Crystal record: RbNaCuSb (P21/m)

This crystal was modelled from RbNaCuP (P21/m) by replacing P by Sb.

VASP relaxed the cell in PBEsol, with PBE PAW potentials (Na_pv, Cu, Rb_sv, Sb), a 500 eV cutoff, Gaussian smearing of 0.02 eV. A copy was also relaxed with the hybrid HSE06 (VASP), the machine-learned potential MACE-MPA-0 and r2SCAN (GPAW).

Computing times, on virtual CPUs of a shared Intel Xeon server
Method | k-points | One run
PBEsol (VASP) | 4×5×5 | not given
r2SCAN (GPAW) | 4×5×5 | 13 min on 8 CPUs
r2SCANh (VASP) | 3×3×3 | not given
HSE06 (VASP) | 3×3×3 | not given
MACE-MPA-0 | n/a | under 1 s on 1 CPU
One run is the wall time to compute the 8-atom cell from scratch, at fixed geometry with those k-points, plus any analysis of its bands, orbitals and charges, which differs between methods. Semilocal runs correct the energies, forces and stresses of r2SCANh (VASP) and HSE06 (VASP) for a coarse k-mesh, and a single run's time leaves them out.

The cell's proportions changed by 52% as it relaxed. The relaxed crystal lies within 0.1 Å of the higher symmetry Cmcm. In a test of crystals so near a higher symmetry, about one in twenty had stopped over 1 meV per atom short of its minimum. Spin-orbit coupling is left out of the properties listed below, though the crystal holds Sb. The HSE06 k-mesh is coarse, which can put its gap about 0.05 eV off.

Property | Method and value
Band gap (eV) | PBEsol gives 0.19, HSE06 gives 0.85, r2SCAN gives 0.52
Formation energy (eV/atom) | PBEsol gives −0.265, HSE06 gives −0.391, MACE-MPA-0 gives −0.281
Volume per atom (Å³) | PBEsol gives 28.59, HSE06 gives 30.03, MACE-MPA-0 gives 29.78, r2SCAN gives 29.25
Bulk modulus (GPa) | PBEsol gives 24, r2SCAN gives 24
Harmonic-mean electron mass (m_e) | HSE06 gives 0.268
Harmonic-mean hole mass (m_e) | HSE06 gives 0.39
Shear modulus (GPa) | PBEsol gives 9, r2SCAN gives 11

At 0 K, PBEsol finds no imaginary vibration at the zone centre, though MACE-MPA-0 finds almost no stiffness against one strain.

The crystal is monoclinic (P21/m). Its primitive cell in extended XYZ format, in Å:
8
Lattice="5.6536 0 -0.5111 0 5.5063 0 -2.15 0 7.5408" pbc="T T T"
Na 3.176 4.13 3.449
Na 0.328 1.377 3.581
Sb 0.201 4.13 2.067
Sb 3.302 1.377 4.963
Cu 0 2.753 0
Cu 0 0 0
Rb 0.552 4.13 5.948
Rb 2.951 1.377 1.082